Relaxed structures: Y9Sc2InN12

One point defect at a time was put into Y9Sc2InN12: Sc-on-Y antisite (site 2 of 4); Sc-on-Y antisite (site 3 of 4). The perfect cell has 24 atoms. Its lattice was held, and the atoms relaxed.

A neutral Sc-on-Y antisite (site 2 of 4) in Y9Sc2InN12 (C2/m), 24-atom cell, relaxed in PBE (VASP):
24
Lattice="-0.5185 -5.1303 -2.9163 0.5185 -5.1303 2.9163 -11.282 0 0" pbc="T T T"
In -0.526 -5.098 -2.896
N -4.537 -5.095 -2.182
Y -2.99 -6.83 -1.473
Sc -3.026 -3.401 -1.457
Y -8.789 -5.135 -1.442
N -1.532 -1.854 -0.814
N -1.497 -8.496 -0.717
N -7.2 -6.839 -0.727
N -1.494 -5.087 -0.699
N -7.2 -3.421 -0.725
Y -5.612 -8.544 0.004
Sc -0.022 -6.881 0.021
Y -5.611 -5.121 -0.008
Sc -0.032 -3.427 -0.039
Y -5.613 -1.716 -0.006
N -4.036 -6.877 0.739
N -9.847 -5.133 0.675
N -4.047 -3.421 0.676
N -9.82 -8.477 0.786
N -9.829 -1.774 0.778
Y -8.273 -6.831 1.475
Y -2.472 -5.123 1.451
Y -8.274 -3.418 1.466
N -6.701 -5.128 2.196

A neutral Sc-on-Y antisite (site 3 of 4) in Y9Sc2InN12 (C2/m), 24-atom cell, relaxed in PBE (VASP):
{"group": "C2/m", "cell": {"a": 5.924, "b": 10.261, "c": 11.282, "beta": 100.08}, "sites": [["In", "2a", 0, 0, 0], ["N", "4i", 0.1143, 0.5, 0.8808], ["N", "4i", 0.1316, 0, 0.3738], ["N", "8j", 0.121, 0.3375, 0.3758], ["N", "8j", 0.1334, 0.1733, 0.8808], ["Sc", "2d", 0, 0.5, 0.5], ["Sc", "4g", 0, 0.3329, 0], ["Y", "4h", 0, 0.1671, 0.5], ["Y", "4i", 0.2473, 0.5, 0.2457], ["Y", "8j", 0.2494, 0.1657, 0.2454]]}
